Tetragonal Zr3Ti2O10 from first principles

The starting structure is that of ZrO2 (Fm-3m), with 2/5 of the Zr replaced by Ti in one ordered arrangement.

How was it computed?
We optimised the atoms and lattice with plane-wave PBE in VASP, keeping the symmetry. We then ran r2SCAN+rVV10 (VASP) on the result. For comparison we relaxed it with the machine-learned potential MACE-MPA-0.

Computing times, on virtual CPUs of a shared server
Method | k-points | One run
PBE (VASP) | 7×7×7 | 3.5 min on 2 CPUs
r2SCAN+rVV10 (VASP) | 7×7×7 | 8.1 min on 4 CPUs
MACE-MPA-0 | n/a | under 1 s on 1 CPU
One run is the wall time to compute the 15-atom cell from scratch, at fixed geometry with those k-points, plus any analysis of its bands, orbitals and charges, which differs between methods.

A machine-learned potential finds that this structure, once disturbed, distorts and gains at least 93 meV per atom.

What does the calculation predict?
Property | PBE | MACE-MPA-0 | r2SCAN+rVV10
Band gap (eV) | 1.39 | n/a | 1.73
Formation energy (eV/atom) | −3.104 | −3.204 | n/a
Volume per atom (Å³) | 10.51 | 10.67 | n/a
Harmonic-mean electron mass (m_e) | n/a | n/a | 2.102

In PBE the gap is indirect; the valence edge is mainly O p; the conduction edge is mainly Ti d.

What is known of its stability?
At 0 K, MACE-MPA-0 finds it unstable, with imaginary vibration at the zone centre (down to 159i cm⁻¹).

Where are the atoms?
The crystal is tetragonal (I4/mmm). Its primitive cell in fractional coordinates:
a, b, c = 3.545, 3.545, 12.79 Å; α, β, γ = 97.97°, 82.03°, 90°
O 0.6472 0.8528 0.7056
O 0.5514 0.9486 0.8972
O 0.0514 0.4486 0.8972
O 0.9486 0.5514 0.1028
O 0.4486 0.0514 0.1028
O 0.3528 0.1472 0.2944
O 0.8528 0.6472 0.2944
O 0.75 0.75 0.5
O 0.25 0.25 0.5
O 0.1472 0.3528 0.7056
Ti 0.0993 0.9007 0.8014
Ti 0.9007 0.0993 0.1986
Zr 0.6985 0.3015 0.603
Zr 0.5 0.5 0
Zr 0.3015 0.6985 0.397